WMo2VSe8 (Pm)

WMo2VSe8 was built from WMo2VTe8 (Pm; itself made from MoTe2 by substitution) by replacing Te by Se.

How was it computed?
We optimised the atoms and lattice with plane-wave r2SCAN+D3(BJ) in VASP, keeping the symmetry. We then ran optB88-vdW (Quantum ESPRESSO) on the result. For comparison we relaxed it with PBE+D3(BJ) (VASP).

Computing times, on virtual CPUs of a shared server
Method | k-points | One run
r2SCAN+D3(BJ) (VASP) | 5×9×3 | not given
r2SCAN+D3(BJ) (GPAW) | 5×9×3 | 4.3 min on 8 CPUs
PBE+D3(BJ) (VASP) | 5×9×3 | not given
optB88-vdW (Quantum ESPRESSO) | 5×9×3 | not given
r2SCAN+rVV10 (VASP) | 5×9×3 | not given
One run is the wall time to compute the 12-atom cell from scratch, at fixed geometry with those k-points, plus any analysis of its bands, orbitals and charges, which differs between methods.

The density of states is a broadened average over interpolated bands, and can be 20% or more from the value at the Fermi level itself.

Where are the atoms?
The crystal is monoclinic (Pm). Its primitive cell in POSCAR format:
WMo2VSe8
1.0
5.9549 0 -0.0317
0 3.296 0
-0.9243 0 12.4266
V Mo Se W
1 2 8 1
Direct
0.3145 0.5 0.5059
0.8021 0.5 0.9918
0.1842 0 0.0058
0.398 0.5 0.889
0.5887 0 0.1089
0.8879 0 0.8498
0.0985 0.5 0.1481
0.4398 0 0.6436
0.5639 0.5 0.3555
0.9525 0.5 0.609
0.0712 0 0.3961
0.6986 0 0.4965

What does the calculation predict?
Formation energy (eV/atom): r2SCAN+D3(BJ) gives −0.624, PBE+D3(BJ) gives −0.552
Volume per atom (Å³): r2SCAN+D3(BJ) gives 20.32, PBE+D3(BJ) gives 19.57
Density of states within 0.4 eV of E_F (states/eV per atom): r2SCAN+D3(BJ) gives 0.35, PBE+D3(BJ) gives 0.36, optB88-vdW gives 0.39

It has no band gap in r2SCAN+D3(BJ), and the states at the Fermi level are mainly Se p and V d.